Relaxed structures: Ga4AlAs3Sb2

In Ga4AlAs3Sb2, every As atom was replaced by N or P. Each began in the structure of Ga4AlAs3Sb2, and the atoms and the lattice relaxed within its symmetry.

Ga4AlAs3Sb2 (R3m), relaxed in r2SCAN (our DFT code):
{"group": "R3m", "cell": {"a": 4.147, "c": 50.702}, "sites": [["Al", "3a", 0, 0, 0.3987], ["As", "3a", 0, 0, 0.3501], ["As", "3a", 0, 0, 0.7468], ["As", "3a", 0, 0, 0.9531], ["Ga", "3a", 0, 0, 0.0015], ["Ga", "3a", 0, 0, 0.1998], ["Ga", "3a", 0, 0, 0.6046], ["Ga", "3a", 0, 0, 0.7953], ["Sb", "3a", 0, 0, 0.1478], ["Sb", "3a", 0, 0, 0.5523]]}

Ga4AlAs3Sb2 (R3m), relaxed in PBEsol (our DFT code):
{"group": "R3m", "cell": {"a": 4.141, "c": 50.554}, "sites": [["Al", "3a", 0, 0, 0.6015], ["As", "3a", 0, 0, 0.0471], ["As", "3a", 0, 0, 0.2533], ["As", "3a", 0, 0, 0.6501], ["Ga", "3a", 0, 0, 0.2049], ["Ga", "3a", 0, 0, 0.395], ["Ga", "3a", 0, 0, 0.8001], ["Ga", "3a", 0, 0, 0.9985], ["Sb", "3a", 0, 0, 0.4475], ["Sb", "3a", 0, 0, 0.852]]}

Ga4AlAs3Sb2 (R3m), relaxed in LDA (VASP):
{"group": "R3m", "cell": {"a": 4.109, "c": 50.141}, "sites": [["Al", "3a", 0, 0, 0.3985], ["As", "3a", 0, 0, 0.3497], ["As", "3a", 0, 0, 0.7467], ["As", "3a", 0, 0, 0.9528], ["Ga", "3a", 0, 0, 0.0014], ["Ga", "3a", 0, 0, 0.1999], ["Ga", "3a", 0, 0, 0.6051], ["Ga", "3a", 0, 0, 0.7952], ["Sb", "3a", 0, 0, 0.148], ["Sb", "3a", 0, 0, 0.5526]]}

Ga4AlAs3Sb2 (R3m), relaxed in r2SCAN+SOC (our DFT code):
{"group": "R3m", "cell": {"a": 4.148, "c": 50.706}, "sites": [["Al", "3a", 0, 0, 0.6014], ["As", "3a", 0, 0, 0.047], ["As", "3a", 0, 0, 0.2532], ["As", "3a", 0, 0, 0.6499], ["Ga", "3a", 0, 0, 0.2048], ["Ga", "3a", 0, 0, 0.3952], ["Ga", "3a", 0, 0, 0.8002], ["Ga", "3a", 0, 0, 0.9985], ["Sb", "3a", 0, 0, 0.4476], ["Sb", "3a", 0, 0, 0.8521]]}

Ga4AlAs3Sb2 (R3m), relaxed in MS1 (VASP):
{"group": "R3m", "cell": {"a": 4.16, "c": 50.991}, "sites": [["Al", "3a", 0, 0, 0.6011], ["As", "3a", 0, 0, 0.047], ["As", "3a", 0, 0, 0.253], ["As", "3a", 0, 0, 0.6496], ["Ga", "3a", 0, 0, 0.2048], ["Ga", "3a", 0, 0, 0.3958], ["Ga", "3a", 0, 0, 0.8003], ["Ga", "3a", 0, 0, 0.9985], ["Sb", "3a", 0, 0, 0.4479], ["Sb", "3a", 0, 0, 0.852]]}

Ga4AlAs3Sb2 (R3m), relaxed in HSE06 (our DFT code):
{"group": "R3m", "cell": {"a": 4.153, "c": 50.78}, "sites": [["Al", "3a", 0, 0, 0.3987], ["As", "3a", 0, 0, 0.3502], ["As", "3a", 0, 0, 0.7468], ["As", "3a", 0, 0, 0.953], ["Ga", "3a", 0, 0, 0.0016], ["Ga", "3a", 0, 0, 0.1998], ["Ga", "3a", 0, 0, 0.6045], ["Ga", "3a", 0, 0, 0.7953], ["Sb", "3a", 0, 0, 0.1479], ["Sb", "3a", 0, 0, 0.5522]]}

Ga4AlAs3Sb2 (R3m), relaxed in HISS (our DFT code):
{"group": "R3m", "cell": {"a": 4.125, "c": 50.45}, "sites": [["Al", "3a", 0, 0, 0.6013], ["As", "3a", 0, 0, 0.047], ["As", "3a", 0, 0, 0.253], ["As", "3a", 0, 0, 0.6499], ["Ga", "3a", 0, 0, 0.2046], ["Ga", "3a", 0, 0, 0.3955], ["Ga", "3a", 0, 0, 0.8002], ["Ga", "3a", 0, 0, 0.9985], ["Sb", "3a", 0, 0, 0.4478], ["Sb", "3a", 0, 0, 0.8521]]}

Ga4AlN3Sb2 (R3m), unstable to distortion according to a learned potential, relaxed in PBEsol (our DFT code):
{"group": "R3m", "cell": {"a": 3.145, "c": 56.667}, "sites": [["Al", "3a", 0, 0, 0.3847], ["Ga", "3a", 0, 0, 0.0062], ["Ga", "3a", 0, 0, 0.1951], ["Ga", "3a", 0, 0, 0.6264], ["Ga", "3a", 0, 0, 0.7636], ["N", "3a", 0, 0, 0.3513], ["N", "3a", 0, 0, 0.7282], ["N", "3a", 0, 0, 0.9717], ["Sb", "3a", 0, 0, 0.1443], ["Sb", "3a", 0, 0, 0.5785]]}

Ga4AlN3Sb2 (R3m), unstable to distortion according to a learned potential, relaxed in r2SCAN+SOC (our DFT code):
{"group": "R3m", "cell": {"a": 3.146, "c": 58.8}, "sites": [["Al", "3a", 0, 0, 0.6162], ["Ga", "3a", 0, 0, 0.239], ["Ga", "3a", 0, 0, 0.3711], ["Ga", "3a", 0, 0, 0.809], ["Ga", "3a", 0, 0, 0.993], ["N", "3a", 0, 0, 0.0261], ["N", "3a", 0, 0, 0.273], ["N", "3a", 0, 0, 0.6483], ["Sb", "3a", 0, 0, 0.417], ["Sb", "3a", 0, 0, 0.8573]]}

Ga4AlN3Sb2 (R3m), unstable to distortion according to a learned potential, relaxed in HSE06 (our DFT code):
{"group": "R3m", "cell": {"a": 3.146, "c": 58.218}, "sites": [["Al", "3a", 0, 0, 0.3841], ["Ga", "3a", 0, 0, 0.0068], ["Ga", "3a", 0, 0, 0.192], ["Ga", "3a", 0, 0, 0.6283], ["Ga", "3a", 0, 0, 0.7617], ["N", "3a", 0, 0, 0.3516], ["N", "3a", 0, 0, 0.7274], ["N", "3a", 0, 0, 0.9734], ["Sb", "3a", 0, 0, 0.1429], ["Sb", "3a", 0, 0, 0.5818]]}

Ga4AlN3Sb2 (R3m), unstable to distortion according to a learned potential, relaxed in HISS (our DFT code):
{"group": "R3m", "cell": {"a": 3.129, "c": 58.337}, "sites": [["Al", "3a", 0, 0, 0.6161], ["Ga", "3a", 0, 0, 0.2388], ["Ga", "3a", 0, 0, 0.371], ["Ga", "3a", 0, 0, 0.8092], ["Ga", "3a", 0, 0, 0.993], ["N", "3a", 0, 0, 0.0261], ["N", "3a", 0, 0, 0.2728], ["N", "3a", 0, 0, 0.6483], ["Sb", "3a", 0, 0, 0.4171], ["Sb", "3a", 0, 0, 0.8576]]}

Ga4AlN3Sb2 (R3m), unstable to distortion according to a learned potential, relaxed in LDA (CP2K):
{"group": "R3m", "cell": {"a": 3.129, "c": 56.465}, "sites": [["Al", "3a", 0, 0, 0.6154], ["Ga", "3a", 0, 0, 0.2367], ["Ga", "3a", 0, 0, 0.3736], ["Ga", "3a", 0, 0, 0.805], ["Ga", "3a", 0, 0, 0.9938], ["N", "3a", 0, 0, 0.0282], ["N", "3a", 0, 0, 0.2721], ["N", "3a", 0, 0, 0.6487], ["Sb", "3a", 0, 0, 0.4211], ["Sb", "3a", 0, 0, 0.8555]]}

Ga4AlP3Sb2 (R3m), relaxed in PBEsol (our DFT code):
{"group": "R3m", "cell": {"a": 4.045, "c": 49.519}, "sites": [["Al", "3a", 0, 0, 0.3975], ["Ga", "3a", 0, 0, 0.0023], ["Ga", "3a", 0, 0, 0.1998], ["Ga", "3a", 0, 0, 0.6075], ["Ga", "3a", 0, 0, 0.7925], ["P", "3a", 0, 0, 0.3498], ["P", "3a", 0, 0, 0.745], ["P", "3a", 0, 0, 0.9545], ["Sb", "3a", 0, 0, 0.147], ["Sb", "3a", 0, 0, 0.554]]}

Ga4AlP3Sb2 (R3m), relaxed in LDA (VASP):
{"group": "R3m", "cell": {"a": 4.015, "c": 49.136}, "sites": [["Al", "3a", 0, 0, 0.6024], ["Ga", "3a", 0, 0, 0.2074], ["Ga", "3a", 0, 0, 0.3925], ["Ga", "3a", 0, 0, 0.8002], ["Ga", "3a", 0, 0, 0.9978], ["P", "3a", 0, 0, 0.0456], ["P", "3a", 0, 0, 0.2549], ["P", "3a", 0, 0, 0.6503], ["Sb", "3a", 0, 0, 0.446], ["Sb", "3a", 0, 0, 0.8529]]}

Ga4AlP3Sb2 (R3m), relaxed in r2SCAN+SOC (our DFT code):
{"group": "R3m", "cell": {"a": 4.055, "c": 49.666}, "sites": [["Al", "3a", 0, 0, 0.3977], ["Ga", "3a", 0, 0, 0.0022], ["Ga", "3a", 0, 0, 0.1997], ["Ga", "3a", 0, 0, 0.6073], ["Ga", "3a", 0, 0, 0.7927], ["P", "3a", 0, 0, 0.35], ["P", "3a", 0, 0, 0.7452], ["P", "3a", 0, 0, 0.9545], ["Sb", "3a", 0, 0, 0.147], ["Sb", "3a", 0, 0, 0.5538]]}

Ga4AlP3Sb2 (R3m), relaxed in MS1 (VASP):
{"group": "R3m", "cell": {"a": 4.066, "c": 49.793}, "sites": [["Al", "3a", 0, 0, 0.3977], ["Ga", "3a", 0, 0, 0.0018], ["Ga", "3a", 0, 0, 0.2001], ["Ga", "3a", 0, 0, 0.6067], ["Ga", "3a", 0, 0, 0.7931], ["P", "3a", 0, 0, 0.35], ["P", "3a", 0, 0, 0.7454], ["P", "3a", 0, 0, 0.9542], ["Sb", "3a", 0, 0, 0.1473], ["Sb", "3a", 0, 0, 0.5536]]}

Ga4AlP3Sb2 (R3m), relaxed in HSE06 (our DFT code):
{"group": "R3m", "cell": {"a": 4.058, "c": 49.739}, "sites": [["Al", "3a", 0, 0, 0.6021], ["Ga", "3a", 0, 0, 0.2071], ["Ga", "3a", 0, 0, 0.3932], ["Ga", "3a", 0, 0, 0.8004], ["Ga", "3a", 0, 0, 0.9977], ["P", "3a", 0, 0, 0.0454], ["P", "3a", 0, 0, 0.2547], ["P", "3a", 0, 0, 0.6498], ["Sb", "3a", 0, 0, 0.4464], ["Sb", "3a", 0, 0, 0.8531]]}

Ga4AlP3Sb2 (R3m), relaxed in HISS (our DFT code):
{"group": "R3m", "cell": {"a": 4.033, "c": 49.437}, "sites": [["Al", "3a", 0, 0, 0.3979], ["Ga", "3a", 0, 0, 0.0022], ["Ga", "3a", 0, 0, 0.1997], ["Ga", "3a", 0, 0, 0.6067], ["Ga", "3a", 0, 0, 0.793], ["P", "3a", 0, 0, 0.3501], ["P", "3a", 0, 0, 0.7455], ["P", "3a", 0, 0, 0.9545], ["Sb", "3a", 0, 0, 0.147], ["Sb", "3a", 0, 0, 0.5535]]}

Ga4AlP3Sb2 (R3m), held on the lattice of Ga4AlAs3Sb2, relaxed in r2SCAN (our DFT code):
{"group": "R3m", "cell": {"a": 4.147, "c": 50.702}, "sites": [["Al", "3a", 0, 0, 0.6023], ["Ga", "3a", 0, 0, 0.2071], ["Ga", "3a", 0, 0, 0.3929], ["Ga", "3a", 0, 0, 0.8002], ["Ga", "3a", 0, 0, 0.9979], ["P", "3a", 0, 0, 0.0454], ["P", "3a", 0, 0, 0.2546], ["P", "3a", 0, 0, 0.6498], ["Sb", "3a", 0, 0, 0.4466], ["Sb", "3a", 0, 0, 0.8533]]}

Ga4AlP3Sb2 (R3m), held on the lattice of Ga4AlAs3Sb2, relaxed in PBEsol (our DFT code):
{"group": "R3m", "cell": {"a": 4.141, "c": 50.554}, "sites": [["Al", "3a", 0, 0, 0.3975], ["Ga", "3a", 0, 0, 0.0023], ["Ga", "3a", 0, 0, 0.1998], ["Ga", "3a", 0, 0, 0.6074], ["Ga", "3a", 0, 0, 0.7926], ["P", "3a", 0, 0, 0.35], ["P", "3a", 0, 0, 0.7452], ["P", "3a", 0, 0, 0.9546], ["Sb", "3a", 0, 0, 0.1468], ["Sb", "3a", 0, 0, 0.5536]]}

Ga4AlP3Sb2 (R3m), held on the lattice of Ga4AlAs3Sb2, relaxed in r2SCAN+SOC (our DFT code):
{"group": "R3m", "cell": {"a": 4.148, "c": 50.705}, "sites": [["Al", "3a", 0, 0, 0.3976], ["Ga", "3a", 0, 0, 0.0022], ["Ga", "3a", 0, 0, 0.1998], ["Ga", "3a", 0, 0, 0.6072], ["Ga", "3a", 0, 0, 0.7928], ["P", "3a", 0, 0, 0.3502], ["P", "3a", 0, 0, 0.7454], ["P", "3a", 0, 0, 0.9546], ["Sb", "3a", 0, 0, 0.1468], ["Sb", "3a", 0, 0, 0.5534]]}

Ga4AlP3Sb2 (R3m), held on the lattice of Ga4AlAs3Sb2, relaxed in MS1 (VASP):
{"group": "R3m", "cell": {"a": 4.161, "c": 50.968}, "sites": [["Al", "3a", 0, 0, 0.3977], ["Ga", "3a", 0, 0, 0.0016], ["Ga", "3a", 0, 0, 0.1998], ["Ga", "3a", 0, 0, 0.6072], ["Ga", "3a", 0, 0, 0.793], ["P", "3a", 0, 0, 0.3502], ["P", "3a", 0, 0, 0.7455], ["P", "3a", 0, 0, 0.9544], ["Sb", "3a", 0, 0, 0.147], ["Sb", "3a", 0, 0, 0.5535]]}

Ga4AlP3Sb2 (R3m), held on the lattice of Ga4AlAs3Sb2, relaxed in HSE06 (our DFT code):
{"group": "R3m", "cell": {"a": 4.153, "c": 50.78}, "sites": [["Al", "3a", 0, 0, 0.3978], ["Ga", "3a", 0, 0, 0.0023], ["Ga", "3a", 0, 0, 0.1997], ["Ga", "3a", 0, 0, 0.6067], ["Ga", "3a", 0, 0, 0.793], ["P", "3a", 0, 0, 0.3504], ["P", "3a", 0, 0, 0.7455], ["P", "3a", 0, 0, 0.9547], ["Sb", "3a", 0, 0, 0.1467], ["Sb", "3a", 0, 0, 0.5532]]}

Ga4AlP3Sb2 (R3m), held on the lattice of Ga4AlAs3Sb2, relaxed in HISS (our DFT code):
{"group": "R3m", "cell": {"a": 4.125, "c": 50.455}, "sites": [["Al", "3a", 0, 0, 0.3979], ["Ga", "3a", 0, 0, 0.0021], ["Ga", "3a", 0, 0, 0.1997], ["Ga", "3a", 0, 0, 0.6066], ["Ga", "3a", 0, 0, 0.7932], ["P", "3a", 0, 0, 0.3503], ["P", "3a", 0, 0, 0.7457], ["P", "3a", 0, 0, 0.9546], ["Sb", "3a", 0, 0, 0.1468], ["Sb", "3a", 0, 0, 0.5532]]}

Ga4AlP3Sb2 (R3m), held on the lattice of Ga4AlAs3Sb2, relaxed in LDA (CP2K):
{"group": "R3m", "cell": {"a": 4.111, "c": 50.155}, "sites": [["Al", "3a", 0, 0, 0.6024], ["Ga", "3a", 0, 0, 0.2071], ["Ga", "3a", 0, 0, 0.3927], ["Ga", "3a", 0, 0, 0.8002], ["Ga", "3a", 0, 0, 0.9978], ["P", "3a", 0, 0, 0.0455], ["P", "3a", 0, 0, 0.2546], ["P", "3a", 0, 0, 0.65], ["Sb", "3a", 0, 0, 0.4465], ["Sb", "3a", 0, 0, 0.8532]]}
